Crystal record: Mg2YN (R-3m)

This crystal was built from Mg2BiN (R-3m) by replacing Bi by Y.

How was it computed?
Structure relaxed by r2SCAN in our DFT code. Relaxed separately: the hybrid HSE06 (our DFT code), PBEsol (our DFT code) and the hybrid HSE12+SOC (our DFT code).

Computing times, on virtual CPUs of a shared AMD EPYC server
Method | k-points | One run
r2SCAN (our DFT code) | 13×13×13 | 54 s on 1 CPU
PBEsol (our DFT code) | 13×13×13 | 43 s on 1 CPU
SCAN+rVV10 (VASP) | 13×13×13 | not given
HSE06 (our DFT code) | 11×11×11 | 29 s on 8 CPUs
HSE12+SOC (our DFT code) | 11×11×11 | 95 s on 16 CPUs
RPA@r2SCAN (VASP) | n/a | not given
One run is the wall time to compute the 4-atom cell from scratch, at fixed geometry with those k-points, plus any analysis of its bands, orbitals and charges, which differs between methods. The RPA's time for a cell covers about twenty starts of its program, on the primitive cell and several k-meshes, which count as one run.

The Fermi velocity is from interpolated bands, which at times puts it 10 to 20% too low. HSE06 tends to make a metal's bands too wide and its moments too large, so a GGA is often nearer to measurement. HSE12+SOC tends to make a metal's bands too wide and its moments too large, so a GGA is often nearer to measurement. HSE12 is a refit of the screened hybrid HSE06, with more exact exchange. The density of states is a broadened average over interpolated bands, and can be 20% or more from the value at the Fermi level itself.

Where are the atoms?
{"space_group": "R-3m (No. 166, hexagonal axes)", "abc_angstrom": [3.277, 3.277, 24.68], "angles": [90, 90, 120], "sites": [["N", "3b", 0, 0, 0.5], ["Mg", "6c", 0, 0, 0.2084], ["Y", "3a", 0, 0, 0]]}

What is known of its stability?
At 0 K, r2SCAN finds no imaginary vibration at the zone centre. The RPA's numerical error is about 5 meV per atom in a crystal with a clear gap and 15 in one without, or at times three times that, so it doesn't resolve smaller differences. In RPA@r2SCAN (VASP), at the r2SCAN geometry, this crystal's formation energy from the elements is −0.360 eV/atom.

What does the calculation predict?
Property | r2SCAN | HSE06 | PBEsol | HSE12+SOC
Formation energy (eV/atom) | −0.368 | −0.279 | −0.336 | n/a
Volume per atom (Å³) | 19.13 | 19.27 | 18.73 | 19.26
Bulk modulus (GPa) | n/a | 56 | 57 | n/a
Density of states at E_F (states/eV per atom) | 0.42 | 0.30 | 0.52 | 0.24
Shear modulus (GPa) | n/a | 24 | 26 | n/a
Debye temperature from elasticity (K) | n/a | 334 | 348 | n/a
Highest phonon at Γ (cm⁻¹) | 454 | 450 | 451 | n/a
Mean Fermi velocity (10⁵ m/s) | 3.2 | 3.7 | 2.9 | 4.1

It has no band gap in r2SCAN, and the states at the Fermi level are mainly Y d. It has none in HSE06 or HSE12+SOC either.